Relaxed structures: Ag2In

Films of Ag2In were cut with (001), (010) or (100) faces. Each has the bulk's composition, and bare surfaces. Indices refer to the conventional cell of the ordered crystal (Pnma). On the cubic axes of the simpler crystal in which Ag and In aren't told apart, (001) is of the type {110}, (010) is of the type {100} and (100) is of the type {110}. The in-plane lattice was held at the bulk's, and all atoms relaxed.

Ag2In (Pnma), relaxed in r2SCAN+D4:
{"group": "Pnma", "cell": {"a": 5.967, "b": 4.229, "c": 8.835}, "sites": [["Ag", "4c", 0.1154, 0.25, 0.7546], ["Ag", "4c", 0.1286, 0.25, 0.4194], ["In", "4c", 0.142, 0.25, 0.0903]]}

The (001) surface of Ag2In (Pnma), 13.2 Å film, relaxed in r2SCAN:
18
Lattice="6.0075 0 0 0 4.2447 0 0 0 24.7646" pbc="T T F"
In 0.808 1.061 6.44
Ag 3.785 1.061 6.555
Ag 5.326 3.184 7.803
Ag 2.274 3.184 7.851
In 3.853 1.061 9.355
Ag 0.774 1.061 9.469
In 2.179 3.184 10.929
Ag 5.254 3.184 10.854
Ag 3.741 1.061 12.348
Ag 0.737 1.061 12.417
In 5.183 3.184 13.835
Ag 2.25 3.184 13.91
Ag 3.778 1.061 15.296
In 0.849 1.061 15.409
Ag 5.278 3.184 16.914
Ag 2.322 3.184 16.961
Ag 0.781 1.061 18.21
In 3.811 1.061 18.325

The (001) surface of Ag2In (Pnma), 13.2 Å film, relaxed in PBEsol:
18
Lattice="5.9277 0 0 0 4.2079 0 0 0 24.7646" pbc="T T F"
In 0.802 1.052 6.515
Ag 3.741 1.052 6.614
Ag 2.256 3.156 7.914
Ag 5.255 3.156 7.862
In 3.805 1.052 9.386
Ag 0.776 1.052 9.502
Ag 5.171 3.156 10.861
In 2.139 3.156 10.965
Ag 3.676 1.052 12.346
Ag 0.712 1.052 12.419
In 5.103 3.156 13.8
Ag 2.207 3.156 13.904
Ag 3.74 1.052 15.262
In 0.841 1.052 15.379
Ag 2.291 3.156 16.903
Ag 5.22 3.156 16.85
Ag 0.777 1.052 18.151
In 3.766 1.052 18.249

The (001) surface of Ag2In (Pnma), 13.2 Å film, relaxed in r2SCAN+D4:
18
Lattice="5.967 0 0 0 4.2295 0 0 0 24.7646" pbc="T T F"
In 0.803 1.057 6.449
Ag 3.763 1.057 6.566
Ag 5.29 3.172 7.83
Ag 2.261 3.172 7.877
In 3.824 1.057 9.367
Ag 0.772 1.057 9.479
In 2.165 3.172 10.942
Ag 5.215 3.172 10.861
Ag 3.711 1.057 12.348
Ag 0.728 1.057 12.416
In 5.148 3.172 13.823
Ag 2.231 3.172 13.904
Ag 3.756 1.057 15.286
In 0.841 1.057 15.397
Ag 2.307 3.172 16.935
Ag 5.245 3.172 16.888
Ag 0.779 1.057 18.198
In 3.786 1.057 18.316

The (010) surface of Ag2In (Pnma), 8.4 Å film, relaxed in r2SCAN+D4:
24
Lattice="8.8333 0 0 0 5.967 0 0 0 19.3121" pbc="T T F"
In 5.172 2.224 6.222
In 8.078 5.207 6.222
Ag 8.091 2.23 6.58
Ag 2.258 2.309 6.577
Ag 5.159 5.214 6.58
Ag 2.159 5.293 6.577
Ag 6.646 0.688 8.6
In 0.779 0.847 8.617
Ag 3.74 0.796 8.578
Ag 6.603 3.672 8.6
Ag 0.676 3.779 8.578
In 3.637 3.83 8.617
In 5.196 2.137 10.695
Ag 8.157 2.188 10.734
Ag 2.23 2.295 10.712
In 8.054 5.12 10.695
Ag 5.093 5.171 10.734
Ag 2.187 5.279 10.712
Ag 6.674 0.674 12.735
Ag 3.674 0.753 12.733
Ag 0.742 3.737 12.733
Ag 6.575 3.658 12.735
In 0.755 0.76 13.09
In 3.662 3.743 13.09

The (100) surface of Ag2In (Pnma), 11.9 Å film, relaxed in r2SCAN:
24
Lattice="4.2447 0 0 0 8.8774 0 0 0 23.5034" pbc="T T F"
In 1.061 0.765 6.421
Ag 1.061 6.791 6.61
Ag 1.061 3.593 6.712
In 3.184 5.217 7.614
Ag 3.184 8.176 7.908
Ag 3.184 2.19 8.041
Ag 1.061 6.593 9.448
Ag 1.061 0.694 9.468
In 1.061 3.611 9.635
Ag 3.184 5.135 10.895
In 3.184 8.088 10.853
Ag 3.184 2.188 11.097
Ag 1.061 6.689 12.407
Ag 1.061 3.742 12.608
In 1.061 0.789 12.651
In 3.184 5.267 13.869
Ag 3.184 8.183 14.035
Ag 3.184 2.285 14.055
Ag 1.061 6.687 15.462
Ag 1.061 0.701 15.596
In 1.061 3.661 15.89
Ag 3.184 5.285 16.792
Ag 3.184 2.086 16.893
In 3.184 8.113 17.082

The (100) surface of Ag2In (Pnma), 11.9 Å film, relaxed in PBEsol:
24
Lattice="4.2079 0 0 0 8.7765 0 0 0 23.5034" pbc="T T F"
In 1.052 0.756 6.507
Ag 1.052 6.706 6.66
Ag 1.052 3.565 6.784
In 3.156 5.164 7.677
Ag 3.156 8.081 7.954
Ag 3.156 2.17 8.099
Ag 1.052 0.678 9.516
Ag 1.052 6.509 9.471
In 1.052 3.559 9.667
Ag 3.156 5.069 10.902
In 3.156 7.981 10.86
Ag 3.156 2.153 11.107
Ag 1.052 6.624 12.397
In 1.052 0.796 12.644
Ag 1.052 3.707 12.601
In 3.156 5.218 13.836
Ag 3.156 2.267 14.033
Ag 3.156 8.099 13.987
Ag 1.052 6.606 15.404
Ag 1.052 0.695 15.549
In 1.052 3.612 15.827
Ag 3.156 5.212 16.72
Ag 3.156 2.07 16.843
In 3.156 8.02 16.997

The (100) surface of Ag2In (Pnma), 11.9 Å film, relaxed in r2SCAN+D4:
24
Lattice="4.2295 0 0 0 8.8333 0 0 0 23.5034" pbc="T T F"
In 1.057 0.76 6.447
Ag 1.057 6.75 6.623
Ag 1.057 3.583 6.727
In 3.172 5.191 7.655
Ag 3.172 8.135 7.935
Ag 3.172 2.183 8.066
Ag 1.057 0.693 9.491
Ag 1.057 6.562 9.459
In 1.057 3.594 9.647
Ag 3.172 5.111 10.9
In 3.172 8.046 10.864
Ag 3.172 2.176 11.102
Ag 1.057 6.657 12.401
In 1.057 0.787 12.64
Ag 1.057 3.723 12.603
In 3.172 5.239 13.857
Ag 3.172 2.271 14.045
Ag 3.172 8.14 14.012
Ag 1.057 6.65 15.437
Ag 1.057 0.698 15.568
In 1.057 3.642 15.848
Ag 3.172 5.251 16.777
Ag 3.172 2.083 16.881
In 3.172 8.073 17.056
